Relaxed structures: ZrCo2Ni4

Films of ZrCo2Ni4 with (101) faces were cut to different thicknesses. Each has the bulk's composition, and bare surfaces. Indices refer to the conventional cell of the ordered crystal (I4/mmm). The in-plane lattice was held at the bulk's, and all atoms relaxed.

The (101) surface of ZrCo2Ni4 (I4/mmm), 3.7 Å film, spin-polarized, relaxed in PBEsol:
7
Lattice="4.8216 0 0 -1.1012 4.6941 0 0 0 15.2235" pbc="T T F"
Ni 0.321 1.245 6.543
Ni 2.582 4.097 6.543
Co 0.226 3.643 6.751
Zr 2.619 1.746 7.612
Co -0.91 4.543 8.472
Ni 0.096 2.246 8.68
Ni 1.555 4.088 8.68

The (101) surface of ZrCo2Ni4 (I4/mmm), 7.3 Å film, spin-polarized, relaxed in PBEsol:
14
Lattice="4.8216 0 0 -1.1012 4.6941 0 0 0 18.876" pbc="T T F"
Ni 0.293 1.261 6.536
Ni 2.56 4.121 6.536
Co 0.226 3.642 6.733
Zr 2.602 1.759 7.651
Co -0.903 4.537 8.486
Ni 0.055 2.276 8.723
Ni 1.517 4.121 8.723
Ni 1.519 1.115 10.153
Ni 2.981 2.96 10.153
Co 3.939 0.7 10.39
Zr 0.434 3.477 11.225
Co 2.81 1.594 12.143
Ni 0.476 1.116 12.34
Ni 2.743 3.975 12.34

The (101) surface of ZrCo2Ni4 (I4/mmm), 11.0 Å film, spin-polarized, relaxed in PBEsol:
21
Lattice="4.8216 0 0 -1.1012 4.6941 0 0 0 22.5284" pbc="T T F"
Ni 0.3 1.257 6.543
Ni 2.565 4.115 6.543
Co 0.228 3.641 6.728
Zr 2.606 1.756 7.658
Co -0.896 4.532 8.498
Ni 0.059 2.276 8.717
Ni 1.518 4.117 8.717
Ni 1.52 1.12 10.147
Ni 2.977 2.959 10.147
Co 3.937 0.701 10.359
Zr 0.417 3.491 11.264
Co 2.819 1.587 12.169
Ni 0.415 1.168 12.382
Ni 2.678 4.023 12.382
Ni 1.876 0.012 13.812
Ni 4.137 2.865 13.812
Co 1.73 2.45 14.031
Zr 4.15 0.532 14.871
Co 0.606 3.341 15.801
Ni 1.635 1.031 15.985
Ni 3.09 2.867 15.985
